Relaxed structures from a DFT study of C on B's site in BN (P63/mmc)

They can include metastable forms and reference structures, such as a clean host or a free molecule. Learned potentials proposed many of the starting structures, and made any amorphous part.

A periodic cell (B47CN48, charge +1), relaxed in r2SCAN+rVV10:
96
Lattice="3.7508 -6.4965 6.5286 -7.5016 0 6.5286 -5.001 -8.662 0" pbc="T T T"
B -3.773 -9.389 1.632
N -6.192 -7.899 1.633
N -3.814 -7.903 1.631
C -5 -7.22 1.632
B -2.506 -7.195 1.633
N -5.008 -5.849 1.632
N -2.507 -5.77 1.632
B -3.743 -5.062 1.632
B -1.243 -5.05 1.634
N -3.752 -3.625 1.633
N -1.256 -3.61 1.634
B -2.498 -2.884 1.633
B -0.001 -2.901 1.634
N -2.485 -1.428 1.633
N -0.002 -1.448 1.633
B -1.229 -0.726 1.63
B -3.751 -12.271 4.892
N -5.001 -11.549 4.895
N -2.5 -11.549 4.898
B -7.502 -10.106 4.897
B -5.001 -10.106 4.898
B -2.5 -10.105 4.896
N -8.752 -9.384 4.894
N -6.251 -9.383 4.892
N -3.751 -9.383 4.894
N -1.25 -9.383 4.896
B -8.752 -7.941 4.895
B -6.252 -7.941 4.904
B -3.75 -7.94 4.904
B -1.249 -7.94 4.896
N -7.501 -7.218 4.892
N -5.001 -7.219 4.893
N -2.5 -7.218 4.893
N 0.001 -7.218 4.895
B -7.502 -5.774 4.898
B -5.001 -5.774 4.903
B -2.5 -5.774 4.898
B 0 -5.775 4.894
N -6.251 -5.053 4.891
N -3.751 -5.053 4.891
N -1.25 -5.053 4.894
N 1.251 -5.052 4.896
B -6.251 -3.609 4.895
B -3.751 -3.609 4.896
B -1.251 -3.609 4.896
N -5.001 -2.887 4.892
N -2.501 -2.887 4.893
B -5.001 -1.444 4.893
B -3.75 -13.693 8.157
N -6.252 -12.273 8.162
N -3.753 -12.269 8.16
B -2.518 -11.557 8.16
B -7.507 -11.548 8.161
B -5.015 -11.541 8.161
N -10.021 -10.085 8.162
N -7.511 -10.103 8.161
N -5.007 -10.104 8.16
N -2.492 -10.122 8.161
B -8.759 -9.381 8.161
B -6.26 -9.378 8.161
B -3.753 -9.389 8.162
B -1.246 -9.387 8.162
N -8.782 -7.936 8.161
N -6.263 -7.936 8.161
N -3.744 -7.946 8.161
N -1.245 -7.945 8.162
B -7.514 -7.217 8.162
B -5.001 -7.224 8.162
B -2.497 -7.216 8.162
B 0.004 -7.22 8.162
N -7.506 -5.775 8.162
N -5.001 -5.78 8.162
N -2.498 -5.771 8.163
N 0.023 -5.774 8.162
B -6.248 -5.057 8.163
B -1.245 -5.054 8.162
B -3.754 -5.048 8.162
N -6.255 -3.61 8.164
N -3.759 -3.6 8.162
B -5.01 -2.881 8.162
B -7.501 -14.437 11.415
N -8.751 -13.714 11.426
N -6.251 -13.714 11.426
B -8.752 -12.27 11.416
B -6.251 -12.27 11.422
N -7.501 -11.549 11.428
N -5.001 -11.549 11.424
B -7.501 -10.104 11.423
B -5.001 -10.105 11.422
N -6.251 -9.383 11.425
N -3.75 -9.384 11.424
B -6.252 -7.94 11.421
B -3.751 -7.941 11.42
N -5 -7.218 11.426
N -2.5 -7.218 11.426
B -5.001 -5.775 11.415

A periodic cell (B47CN48, charge -1), relaxed in r2SCAN+rVV10:
96
Lattice="3.7508 -6.4965 6.5286 -7.5016 0 6.5286 -5.001 -8.662 0" pbc="T T T"
B -3.767 -9.354 1.616
N -6.228 -7.923 1.636
B -2.533 -7.219 1.623
N -5.004 -5.803 1.624
B -3.774 -5.073 1.595
B -1.261 -5.054 1.635
N -3.756 -3.613 1.561
N -1.257 -3.608 1.611
B -2.507 -2.882 1.577
B -0.007 -2.879 1.629
N -2.501 -1.434 1.563
N -0.004 -1.444 1.646
B -1.243 -0.692 1.598
N -3.78 -7.923 1.656
N -2.504 -5.771 1.652
C -5.009 -7.212 2.098
B -3.751 -12.27 4.89
N -5.002 -11.549 4.891
N -2.501 -11.547 4.885
B -7.499 -10.103 4.882
B -5.001 -10.103 4.91
B -2.505 -10.103 4.897
N -8.751 -9.383 4.88
N -6.25 -9.381 4.921
N -3.753 -9.381 4.931
N -1.251 -9.382 4.887
B -8.747 -7.938 4.892
B -1.255 -7.938 4.893
N -7.497 -7.219 4.919
N -2.504 -7.218 4.926
N -0.001 -7.217 4.88
B -7.498 -5.777 4.899
B -2.503 -5.776 4.901
B 0 -5.773 4.886
N -6.248 -5.057 4.908
N -3.753 -5.056 4.906
N -1.251 -5.052 4.885
N 1.25 -5.052 4.89
B -6.25 -3.615 4.881
B -3.752 -3.613 4.874
B -1.251 -3.609 4.88
N -5.001 -2.888 4.872
N -2.501 -2.887 4.869
B -5.001 -1.444 4.876
B -6.24 -7.934 4.981
B -3.762 -7.934 4.992
B -5.001 -5.79 4.965
N -5 -7.22 5.152
B -3.725 -13.72 8.139
N -6.251 -12.273 8.15
B -2.482 -11.568 8.135
B -7.5 -11.549 8.148
N -10.009 -10.095 8.119
N -7.502 -10.106 8.15
N -2.496 -10.11 8.107
B -8.758 -9.382 8.133
B -3.745 -9.39 8.144
B -1.249 -9.387 8.104
N -8.766 -7.943 8.13
N -1.254 -7.94 8.117
B -2.5 -7.218 8.143
B 0.001 -7.218 8.103
N -2.501 -5.772 8.148
N 0.008 -5.777 8.105
B -1.241 -5.056 8.134
N -3.753 -3.605 8.147
B -5.007 -2.877 8.139
N -3.749 -12.272 8.19
B -4.992 -11.556 8.169
N -5 -10.109 8.161
B -6.25 -9.385 8.161
N -6.258 -7.941 8.173
N -3.75 -7.942 8.162
B -7.515 -7.22 8.158
B -5.004 -7.222 8.164
N -7.504 -5.775 8.168
N -5.003 -5.776 8.176
B -6.255 -5.05 8.165
B -3.753 -5.051 8.16
N -6.254 -3.606 8.152
B -7.501 -14.435 11.432
N -8.751 -13.714 11.418
N -6.249 -13.714 11.414
B -8.752 -12.272 11.428
B -6.251 -12.271 11.412
N -7.501 -11.548 11.41
N -5 -11.549 11.411
B -7.503 -10.105 11.411
B -5 -10.107 11.408
N -6.251 -9.383 11.405
N -3.749 -9.386 11.403
B -6.251 -7.939 11.41
B -3.75 -7.941 11.409
N -5 -7.219 11.413
N -2.5 -7.219 11.412
B -4.999 -5.773 11.434

A periodic cell (B47CN48, atomic moments summing to 0.6 μB), relaxed in r2SCAN+rVV10:
96
Lattice="3.7508 -6.4965 6.5286 -7.5016 0 6.5286 -5.001 -8.662 0" pbc="T T T"
B -3.759 -9.375 1.636
N -6.205 -7.921 1.634
N -3.788 -7.92 1.639
C -4.998 -7.219 1.644
B -2.514 -7.217 1.636
N -4.995 -5.821 1.633
N -2.497 -5.777 1.636
B -3.751 -5.067 1.632
B -1.247 -5.055 1.634
N -3.751 -3.62 1.628
N -1.247 -3.611 1.632
B -2.497 -2.889 1.629
B 0.004 -2.889 1.634
N -2.492 -1.438 1.628
N 0.002 -1.446 1.636
B -1.238 -0.714 1.632
B -3.751 -12.271 4.899
N -5.001 -11.549 4.896
N -2.5 -11.549 4.9
B -7.502 -10.105 4.889
B -5.001 -10.106 4.891
B -2.501 -10.105 4.895
N -8.751 -9.383 4.892
N -6.251 -9.384 4.888
N -3.751 -9.383 4.89
N -1.25 -9.383 4.894
B -8.752 -7.94 4.893
B -6.251 -7.94 4.885
B -3.751 -7.94 4.885
B -1.25 -7.939 4.893
N -7.501 -7.218 4.888
N -5.001 -7.218 4.883
N -2.5 -7.217 4.888
N 0 -7.218 4.896
B -7.502 -5.774 4.89
B -5.001 -5.775 4.885
B -2.5 -5.774 4.89
B 0 -5.774 4.898
N -6.251 -5.053 4.887
N -3.75 -5.052 4.887
N -1.249 -5.052 4.896
N 1.251 -5.052 4.903
B -6.251 -3.609 4.89
B -3.751 -3.609 4.888
B -1.25 -3.609 4.894
N -5.001 -2.887 4.89
N -2.5 -2.887 4.89
B -5.001 -1.443 4.894
B -3.729 -13.715 8.162
N -6.245 -12.274 8.161
N -3.744 -12.276 8.166
B -7.497 -11.551 8.161
B -4.995 -11.553 8.163
B -2.49 -11.567 8.161
N -10.007 -10.096 8.163
N -7.501 -10.107 8.161
N -4.995 -10.11 8.161
N -2.487 -10.122 8.155
B -8.752 -9.384 8.162
B -6.248 -9.388 8.161
B -3.74 -9.395 8.157
B -1.244 -9.388 8.155
N -8.764 -7.942 8.162
N -6.252 -7.944 8.16
N -3.744 -7.95 8.157
N -1.244 -7.944 8.154
B -7.506 -7.221 8.161
B -4.997 -7.225 8.159
B -2.494 -7.222 8.155
B 0.007 -7.221 8.155
N -7.498 -5.778 8.162
N -4.994 -5.78 8.161
N -2.489 -5.776 8.159
N 0.022 -5.778 8.157
B -6.245 -5.057 8.162
B -3.743 -5.054 8.16
B -1.235 -5.056 8.159
N -6.247 -3.612 8.162
N -3.748 -3.608 8.161
B -5.001 -2.884 8.162
B -7.502 -14.436 11.434
N -8.751 -13.714 11.438
N -6.251 -13.714 11.429
B -8.752 -12.271 11.434
B -6.251 -12.27 11.427
N -7.501 -11.549 11.431
N -5.001 -11.548 11.423
B -7.502 -10.105 11.427
B -5.001 -10.106 11.424
N -6.251 -9.383 11.426
N -3.75 -9.384 11.422
B -6.251 -7.94 11.427
B -3.751 -7.94 11.427
N -5 -7.218 11.43
N -2.5 -7.218 11.429
B -5.001 -5.774 11.435

A periodic cell (B99CN100, charge +1), relaxed in r2SCAN+rVV10:
200
Lattice="12.5026 0 0 6.2513 10.8276 0 0 0 13.0573" pbc="T T T"
N 3.728 0.727 1.63
N 6.25 0.724 1.63
N 8.772 0.727 1.63
N 1.186 0.759 1.629
N 11.315 0.76 1.629
B 4.996 1.446 1.631
B 7.504 1.446 1.631
C 12.502 1.443 1.629
B 2.496 1.463 1.63
B 10.004 1.463 1.629
N 12.501 2.813 1.629
N 2.499 2.887 1.63
N 4.998 2.888 1.631
N 7.502 2.887 1.631
N 10.001 2.887 1.63
B 3.759 3.615 1.631
B 6.25 3.611 1.631
B 8.741 3.615 1.631
B 11.236 3.597 1.629
B 13.766 3.596 1.629
N 11.258 5.032 1.63
N 13.744 5.031 1.63
N 3.748 5.053 1.63
N 6.25 5.053 1.631
N 8.752 5.052 1.63
B 5 5.774 1.631
B 7.5 5.774 1.631
B 10.002 5.771 1.63
B 12.501 5.769 1.63
B 15.001 5.771 1.63
N 5 7.22 1.631
N 7.5 7.22 1.631
N 9.999 7.218 1.63
N 12.501 7.212 1.63
N 15.004 7.218 1.63
B 6.25 7.929 1.631
B 8.747 7.943 1.63
B 11.25 7.94 1.63
B 13.752 7.94 1.63
B 16.255 7.943 1.63
N 6.25 9.385 1.63
N 8.736 9.401 1.63
N 11.246 9.387 1.63
N 13.757 9.387 1.63
N 16.267 9.401 1.63
B 7.482 10.099 1.63
B 9.996 10.108 1.63
B 12.501 10.107 1.63
B 15.006 10.108 1.63
B 17.521 10.1 1.63
B 1.251 0.721 4.907
B 3.752 0.721 4.902
B 6.251 0.721 4.902
B 8.751 0.721 4.902
B 11.252 0.721 4.906
N 2.5 1.443 4.895
N 5.001 1.443 4.898
N 7.502 1.443 4.898
N 10.002 1.443 4.894
N 12.503 1.443 4.894
B 2.502 2.888 4.903
B 5.001 2.887 4.903
B 7.501 2.887 4.903
B 10.001 2.888 4.903
B 12.503 2.888 4.906
N 3.75 3.609 4.897
N 6.251 3.609 4.898
N 8.752 3.609 4.897
N 11.252 3.609 4.894
N 13.753 3.609 4.894
B 3.751 5.053 4.902
B 6.251 5.053 4.902
B 8.752 5.053 4.902
B 11.252 5.054 4.902
B 13.753 5.054 4.902
N 5.001 5.774 4.898
N 7.502 5.774 4.898
N 10.002 5.774 4.897
N 12.502 5.774 4.896
N 15.003 5.774 4.897
B 5.001 7.218 4.902
B 7.502 7.218 4.902
B 10.003 7.218 4.902
B 12.503 7.219 4.901
B 15.002 7.218 4.902
N 6.251 7.94 4.897
N 8.752 7.94 4.897
N 11.252 7.94 4.897
N 13.753 7.94 4.897
N 16.253 7.94 4.897
B 6.251 9.383 4.903
B 8.753 9.383 4.902
B 11.253 9.383 4.902
B 13.752 9.383 4.901
B 16.252 9.383 4.902
N 7.501 10.106 4.894
N 10.002 10.105 4.896
N 12.502 10.105 4.897
N 15.003 10.105 4.896
N 17.503 10.106 4.894
N 1.25 0.722 8.159
N 3.751 0.722 8.159
N 6.251 0.722 8.159
N 8.752 0.722 8.159
N 11.252 0.722 8.159
B 2.501 1.444 8.159
B 5.001 1.444 8.159
B 7.501 1.444 8.159
B 10.002 1.444 8.159
B 12.502 1.444 8.159
N 2.501 2.887 8.159
N 5.001 2.887 8.16
N 7.502 2.887 8.16
N 10.002 2.887 8.159
N 12.503 2.887 8.159
B 3.751 3.609 8.159
B 6.251 3.609 8.16
B 8.751 3.609 8.159
B 11.252 3.609 8.159
B 13.753 3.609 8.159
N 3.751 5.053 8.159
N 6.251 5.053 8.16
N 8.752 5.053 8.159
N 11.252 5.053 8.158
N 13.753 5.053 8.158
B 5.001 5.774 8.159
B 7.501 5.774 8.159
B 10.002 5.775 8.159
B 12.502 5.775 8.158
B 15.003 5.775 8.159
N 5.001 7.218 8.159
N 7.502 7.218 8.159
N 10.002 7.218 8.158
N 12.503 7.218 8.158
N 15.003 7.218 8.158
B 6.251 7.94 8.159
B 8.752 7.94 8.159
B 11.252 7.94 8.159
B 13.753 7.94 8.159
B 16.253 7.94 8.159
N 6.251 9.384 8.159
N 8.752 9.384 8.159
N 11.252 9.384 8.158
N 13.753 9.384 8.158
N 16.253 9.384 8.159
B 7.502 10.105 8.159
B 10.002 10.105 8.159
B 12.502 10.106 8.159
B 15.003 10.105 8.159
B 17.503 10.105 8.159
B 1.251 0.721 11.416
B 3.752 0.721 11.422
B 6.251 0.721 11.423
B 8.75 0.721 11.422
B 11.252 0.721 11.416
N 2.5 1.443 11.43
N 5.001 1.443 11.428
N 7.501 1.443 11.428
N 10.002 1.443 11.43
N 12.502 1.443 11.428
B 2.502 2.888 11.421
B 5.001 2.887 11.423
B 7.501 2.887 11.423
B 10.001 2.888 11.421
B 12.503 2.888 11.416
N 3.75 3.609 11.428
N 6.251 3.609 11.428
N 8.752 3.609 11.428
N 11.252 3.609 11.429
N 13.752 3.609 11.429
B 3.751 5.053 11.423
B 6.251 5.053 11.423
B 8.752 5.053 11.423
B 11.252 5.054 11.422
B 13.753 5.054 11.422
N 5.001 5.775 11.428
N 7.502 5.775 11.428
N 10.002 5.774 11.428
N 12.502 5.774 11.427
N 15.003 5.775 11.428
B 5.001 7.218 11.423
B 7.502 7.218 11.423
B 10.003 7.218 11.422
B 12.503 7.219 11.422
B 15.002 7.218 11.423
N 6.251 7.94 11.428
N 8.752 7.94 11.428
N 11.252 7.94 11.427
N 13.753 7.94 11.427
N 16.253 7.94 11.428
B 6.251 9.383 11.421
B 8.753 9.383 11.422
B 11.253 9.383 11.423
B 13.752 9.383 11.423
B 16.252 9.383 11.422
N 7.501 10.106 11.429
N 10.002 10.105 11.428
N 12.502 10.105 11.428
N 15.003 10.105 11.428
N 17.504 10.106 11.43

A periodic cell (B99CN100, charge -1), relaxed in r2SCAN+rVV10:
200
Lattice="12.5026 0 0 6.2513 10.8276 0 0 0 13.0573" pbc="T T T"
N 3.74 0.722 1.595
N 6.249 0.72 1.611
N 8.759 0.721 1.588
B 2.466 1.436 1.627
B 4.991 1.442 1.614
B 7.507 1.441 1.612
B 10.031 1.435 1.623
N 4.997 2.887 1.631
N 7.503 2.886 1.631
B 3.737 3.604 1.642
B 6.25 3.605 1.634
B 8.762 3.602 1.644
B 11.272 3.587 1.623
B 13.731 3.588 1.62
N 11.257 5.046 1.588
N 13.745 5.048 1.584
N 3.748 5.053 1.625
N 6.251 5.053 1.637
N 8.753 5.052 1.629
B 4.997 5.777 1.629
B 7.503 5.776 1.632
B 10.007 5.77 1.609
B 12.5 5.772 1.594
B 14.996 5.77 1.606
N 4.999 7.221 1.625
N 7.499 7.22 1.628
N 10.001 7.22 1.607
N 12.501 7.22 1.602
N 14.999 7.22 1.603
B 8.747 7.948 1.612
B 11.25 7.942 1.606
B 13.75 7.942 1.604
B 16.253 7.948 1.607
B 6.249 7.954 1.642
N 8.746 9.392 1.596
N 11.249 9.385 1.608
N 13.75 9.385 1.603
N 16.253 9.392 1.584
B 7.49 10.137 1.628
B 9.994 10.109 1.602
B 12.499 10.105 1.608
B 15.004 10.108 1.595
B 17.508 10.136 1.621
N 1.215 0.741 1.669
N 11.282 0.739 1.661
N 2.495 2.885 1.665
N 10.005 2.885 1.669
N 12.502 2.854 1.661
N 6.249 9.389 1.666
C 12.497 1.447 2.121
B 3.746 0.723 4.913
B 6.252 0.723 4.891
B 8.757 0.723 4.908
N 2.497 1.443 4.95
N 5 1.444 4.897
N 7.503 1.444 4.895
N 10.005 1.443 4.944
B 2.498 2.885 4.93
B 5 2.887 4.899
B 7.503 2.887 4.898
B 10.005 2.885 4.928
N 3.751 3.609 4.907
N 6.251 3.609 4.9
N 8.752 3.609 4.906
N 11.254 3.606 4.942
N 13.751 3.606 4.942
B 11.254 5.047 4.906
B 13.752 5.047 4.906
B 3.751 5.051 4.897
B 6.251 5.052 4.898
B 8.752 5.051 4.897
N 5.001 5.774 4.898
N 7.501 5.774 4.899
N 10.003 5.773 4.892
N 12.503 5.773 4.897
N 15.003 5.773 4.892
B 5.002 7.219 4.897
B 7.501 7.218 4.899
B 10.001 7.217 4.888
B 12.503 7.217 4.887
B 15.005 7.217 4.887
N 6.252 7.94 4.908
N 8.751 7.94 4.896
N 11.252 7.939 4.889
N 13.754 7.939 4.887
N 16.254 7.94 4.893
B 6.251 9.387 4.932
B 8.748 9.387 4.913
B 11.251 9.384 4.891
B 13.754 9.384 4.889
B 16.258 9.387 4.908
N 10.001 10.106 4.906
N 12.502 10.106 4.89
N 15.004 10.106 4.901
N 17.505 10.108 4.946
B 1.24 0.727 5.012
B 11.264 0.728 5.005
B 12.503 2.874 5.003
N 7.5 10.108 4.952
N 12.503 1.443 5.174
N 1.251 0.722 8.202
N 3.751 0.722 8.177
N 6.252 0.722 8.164
N 8.752 0.722 8.175
N 11.252 0.721 8.2
B 2.5 1.443 8.188
B 5.001 1.443 8.169
B 7.502 1.443 8.168
B 10.003 1.443 8.186
B 12.503 1.444 8.201
N 2.501 2.888 8.182
N 5.001 2.887 8.167
N 7.502 2.887 8.167
N 10.002 2.887 8.181
N 12.503 2.888 8.201
B 3.75 3.609 8.171
B 6.251 3.609 8.165
B 8.753 3.609 8.17
B 11.253 3.609 8.186
B 13.752 3.609 8.186
N 3.751 5.053 8.165
N 6.252 5.053 8.164
N 8.752 5.053 8.166
N 11.253 5.053 8.174
N 13.753 5.053 8.174
B 5.001 5.775 8.164
B 7.502 5.775 8.164
B 10.003 5.775 8.167
B 12.503 5.774 8.169
B 15.003 5.775 8.166
N 5.001 7.219 8.166
N 7.502 7.219 8.167
N 10.003 7.219 8.163
N 12.503 7.219 8.162
N 15.003 7.219 8.162
B 6.251 7.941 8.17
B 8.752 7.941 8.168
B 11.252 7.94 8.162
B 13.753 7.94 8.161
B 16.253 7.941 8.166
N 6.251 9.384 8.182
N 8.752 9.384 8.176
N 11.253 9.384 8.164
N 13.753 9.384 8.162
N 16.253 9.384 8.174
B 7.502 10.107 8.188
B 10.002 10.106 8.172
B 12.503 10.105 8.163
B 15.003 10.106 8.17
B 17.504 10.107 8.187
B 3.75 0.724 11.436
B 6.252 0.723 11.429
B 8.754 0.724 11.434
N 2.501 1.445 11.442
N 5.002 1.445 11.43
N 7.502 1.445 11.429
N 10.002 1.445 11.44
N 12.503 1.444 11.449
B 2.5 2.888 11.438
B 5.001 2.889 11.432
B 7.502 2.889 11.432
B 10.003 2.888 11.438
N 3.752 3.61 11.431
N 6.251 3.61 11.43
N 8.751 3.61 11.432
N 11.252 3.61 11.44
N 13.754 3.61 11.44
B 3.752 5.053 11.43
B 6.252 5.053 11.431
B 8.752 5.053 11.432
B 11.252 5.051 11.434
B 13.753 5.051 11.432
N 5.002 5.775 11.428
N 7.501 5.775 11.43
N 10.002 5.775 11.428
N 12.503 5.775 11.428
N 15.004 5.775 11.426
B 5.002 7.219 11.431
B 7.501 7.219 11.432
B 10.001 7.218 11.428
B 12.503 7.218 11.424
B 15.004 7.218 11.425
N 6.252 7.94 11.432
N 8.752 7.941 11.429
N 11.252 7.941 11.423
N 13.753 7.941 11.421
N 16.254 7.94 11.427
B 6.252 9.385 11.439
B 8.75 9.385 11.436
B 11.252 9.385 11.426
B 13.754 9.385 11.425
B 16.256 9.385 11.433
N 7.501 10.106 11.442
N 10.002 10.107 11.431
N 12.503 10.107 11.423
N 15.004 10.106 11.429
N 17.505 10.105 11.439
B 1.249 0.724 11.459
B 11.255 0.723 11.458
B 12.503 2.886 11.457

A periodic cell (B99CN100, atomic moments summing to 0.6 μB), relaxed in r2SCAN+rVV10:
200
Lattice="12.5026 0 0 6.2513 10.8276 0 0 0 13.0573" pbc="T T T"
N 1.224 0.736 1.628
N 3.742 0.717 1.63
N 6.255 0.72 1.629
N 8.769 0.719 1.629
N 11.288 0.734 1.627
B 2.491 1.444 1.63
B 4.999 1.44 1.63
B 7.511 1.441 1.63
B 10.021 1.445 1.629
C 12.506 1.441 1.634
N 12.508 2.85 1.627
N 2.506 2.884 1.63
N 5.005 2.883 1.631
N 7.506 2.884 1.631
N 10.004 2.885 1.63
B 3.755 3.605 1.63
B 6.255 3.606 1.631
B 8.755 3.606 1.631
B 11.258 3.591 1.628
B 13.755 3.592 1.628
N 3.754 5.048 1.629
N 8.756 5.049 1.63
N 11.262 5.038 1.628
N 13.75 5.039 1.627
N 6.255 5.051 1.631
B 5.004 5.773 1.63
B 7.505 5.772 1.631
B 10.008 5.766 1.629
B 12.506 5.769 1.627
B 15.005 5.766 1.628
N 5.006 7.217 1.629
N 7.506 7.217 1.63
N 10.006 7.214 1.629
N 12.507 7.214 1.628
N 15.006 7.215 1.628
B 6.256 7.938 1.63
B 8.754 7.942 1.63
B 11.256 7.936 1.629
B 13.757 7.937 1.628
B 16.26 7.941 1.629
N 6.256 9.381 1.629
N 8.752 9.393 1.629
N 11.258 9.38 1.629
N 13.758 9.382 1.628
N 16.262 9.392 1.628
B 7.496 10.111 1.629
B 10.007 10.103 1.63
B 12.508 10.104 1.629
B 15.008 10.104 1.628
B 17.518 10.111 1.628
B 1.25 0.722 4.891
B 3.751 0.722 4.896
B 6.251 0.722 4.898
B 8.752 0.722 4.896
B 11.253 0.722 4.891
N 2.501 1.444 4.893
N 5.001 1.444 4.898
N 7.501 1.444 4.898
N 10.002 1.444 4.893
N 12.502 1.443 4.89
B 2.501 2.887 4.895
B 5.001 2.888 4.899
B 7.501 2.888 4.899
B 10.002 2.887 4.895
B 12.502 2.887 4.891
N 3.751 3.609 4.899
N 6.251 3.609 4.9
N 8.751 3.609 4.899
N 11.252 3.609 4.893
N 13.753 3.609 4.893
B 3.751 5.053 4.899
B 6.251 5.053 4.9
B 8.751 5.053 4.899
B 11.252 5.053 4.895
B 13.753 5.053 4.895
N 5.001 5.774 4.9
N 7.501 5.774 4.9
N 10.002 5.774 4.897
N 12.502 5.774 4.896
N 15.003 5.774 4.897
B 5.001 7.218 4.899
B 7.501 7.218 4.899
B 10.002 7.218 4.897
B 12.502 7.218 4.897
B 15.003 7.218 4.897
N 6.251 7.939 4.899
N 8.752 7.94 4.897
N 11.252 7.94 4.897
N 13.753 7.94 4.897
N 16.253 7.94 4.897
B 6.251 9.383 4.895
B 8.752 9.384 4.896
B 11.252 9.384 4.897
B 13.753 9.384 4.897
B 16.253 9.384 4.896
N 7.501 10.105 4.893
N 10.002 10.106 4.896
N 12.502 10.106 4.898
N 15.003 10.105 4.896
N 17.504 10.105 4.894
N 1.25 0.722 8.159
N 3.751 0.722 8.159
N 6.251 0.722 8.158
N 8.752 0.722 8.159
N 11.252 0.722 8.159
B 2.5 1.444 8.159
B 5.001 1.444 8.159
B 7.501 1.444 8.159
B 10.002 1.444 8.159
B 12.502 1.444 8.159
N 2.501 2.887 8.159
N 5.001 2.887 8.159
N 7.502 2.887 8.159
N 10.002 2.887 8.159
N 12.503 2.887 8.158
B 3.751 3.609 8.159
B 6.251 3.609 8.159
B 8.752 3.609 8.159
B 11.252 3.609 8.158
B 13.753 3.609 8.158
N 3.751 5.053 8.158
N 6.251 5.053 8.159
N 8.752 5.053 8.158
N 11.252 5.053 8.158
N 13.753 5.053 8.158
B 5.001 5.774 8.159
B 7.502 5.775 8.159
B 10.002 5.774 8.158
B 12.502 5.774 8.158
B 15.003 5.774 8.158
N 5.001 7.218 8.159
N 7.502 7.218 8.159
N 10.002 7.218 8.158
N 12.503 7.218 8.158
N 15.003 7.218 8.158
B 6.251 7.94 8.159
B 8.752 7.94 8.158
B 11.252 7.94 8.158
B 13.753 7.94 8.158
B 16.253 7.94 8.158
N 6.251 9.384 8.159
N 8.752 9.384 8.158
N 11.252 9.384 8.158
N 13.753 9.384 8.158
N 16.253 9.384 8.158
B 7.501 10.106 8.159
B 10.002 10.106 8.158
B 12.502 10.106 8.158
B 15.003 10.106 8.158
B 17.504 10.106 8.159
B 1.25 0.722 11.436
B 3.751 0.722 11.431
B 6.251 0.722 11.429
B 8.752 0.722 11.431
B 11.253 0.722 11.435
N 2.501 1.444 11.433
N 5.001 1.444 11.43
N 7.501 1.444 11.43
N 10.002 1.444 11.433
N 12.502 1.443 11.437
B 2.501 2.888 11.431
B 5.001 2.888 11.428
B 7.501 2.888 11.429
B 10.002 2.887 11.431
B 12.503 2.887 11.436
N 3.751 3.609 11.429
N 6.251 3.609 11.428
N 8.751 3.609 11.429
N 11.252 3.609 11.433
N 13.753 3.609 11.433
B 3.751 5.053 11.428
B 6.251 5.053 11.428
B 8.751 5.053 11.429
B 11.252 5.053 11.43
B 13.753 5.053 11.43
N 5.001 5.774 11.428
N 7.501 5.774 11.429
N 10.002 5.774 11.43
N 12.502 5.774 11.429
N 15.003 5.774 11.429
B 5.001 7.218 11.428
B 7.501 7.218 11.428
B 10.002 7.218 11.428
B 12.502 7.218 11.428
B 15.003 7.218 11.428
N 6.251 7.94 11.429
N 8.752 7.94 11.429
N 11.252 7.94 11.428
N 13.753 7.94 11.428
N 16.253 7.94 11.429
B 6.251 9.383 11.431
B 8.752 9.384 11.43
B 11.252 9.384 11.429
B 13.753 9.384 11.428
B 16.254 9.384 11.43
N 7.501 10.105 11.433
N 10.002 10.106 11.43
N 12.502 10.106 11.429
N 15.003 10.106 11.43
N 17.504 10.105 11.433

A periodic cell (B47CN48, charge +1), relaxed in HSE06:
96
Lattice="3.7508 -6.4965 6.5286 -7.5016 0 6.5286 -5.001 -8.662 0" pbc="T T T"
B -3.774 -9.387 1.632
N -6.187 -7.902 1.631
N -3.822 -7.9 1.632
C -5.003 -7.218 1.632
B -2.51 -7.197 1.632
N -5.003 -5.853 1.632
N -2.502 -5.772 1.632
B -3.738 -5.066 1.632
B -1.24 -5.048 1.633
N -3.754 -3.628 1.633
N -1.253 -3.608 1.633
B -2.498 -2.889 1.633
B 0 -2.897 1.633
N -2.489 -1.433 1.633
N -0.004 -1.443 1.632
B -1.235 -0.728 1.633
B -3.751 -12.271 4.894
N -5.001 -11.549 4.895
N -2.5 -11.549 4.898
B -7.502 -10.106 4.895
B -5.001 -10.106 4.898
B -2.5 -10.105 4.897
N -8.751 -9.384 4.895
N -6.251 -9.383 4.893
N -3.75 -9.383 4.894
N -1.25 -9.384 4.896
B -8.752 -7.941 4.895
B -6.252 -7.94 4.902
B -3.75 -7.94 4.903
B -1.25 -7.94 4.896
N -7.501 -7.218 4.894
N -5.001 -7.218 4.895
N -2.5 -7.218 4.894
N 0 -7.218 4.895
B -7.502 -5.774 4.897
B -5.001 -5.774 4.901
B -2.5 -5.774 4.897
B -0.001 -5.775 4.894
N -6.251 -5.052 4.893
N -3.751 -5.053 4.892
N -1.25 -5.053 4.894
N 1.251 -5.053 4.897
B -6.251 -3.608 4.894
B -3.751 -3.608 4.895
B -1.251 -3.609 4.895
N -5.001 -2.887 4.894
N -2.5 -2.887 4.893
B -5.001 -1.444 4.894
B -3.747 -13.695 8.162
N -6.256 -12.267 8.161
N -3.753 -12.27 8.159
B -2.516 -11.563 8.161
B -7.511 -11.543 8.161
B -5.015 -11.542 8.16
N -10.024 -10.085 8.161
N -7.515 -10.098 8.161
N -5.006 -10.105 8.16
N -2.493 -10.128 8.161
B -8.764 -9.377 8.161
B -6.26 -9.379 8.161
B -3.751 -9.39 8.161
B -1.249 -9.39 8.162
N -8.781 -7.932 8.161
N -6.262 -7.938 8.161
N -3.749 -7.947 8.161
N -1.243 -7.946 8.162
B -7.511 -7.215 8.161
B -5.003 -7.221 8.162
B -2.499 -7.22 8.162
B 0.004 -7.217 8.162
N -7.503 -5.773 8.162
N -4.999 -5.776 8.162
N -2.493 -5.775 8.162
N 0.023 -5.771 8.161
B -6.247 -5.054 8.162
B -3.748 -5.051 8.162
B -1.245 -5.048 8.161
N -6.255 -3.607 8.163
N -3.759 -3.603 8.162
B -5.008 -2.881 8.162
B -7.501 -14.437 11.417
N -8.752 -13.715 11.425
N -6.251 -13.715 11.426
B -8.752 -12.271 11.418
B -6.251 -12.271 11.422
N -7.501 -11.549 11.427
N -5.001 -11.549 11.424
B -7.501 -10.105 11.424
B -5.001 -10.105 11.423
N -6.251 -9.384 11.425
N -3.75 -9.383 11.424
B -6.252 -7.941 11.422
B -3.751 -7.941 11.42
N -5.001 -7.218 11.426
N -2.5 -7.218 11.425
B -5.002 -5.775 11.416
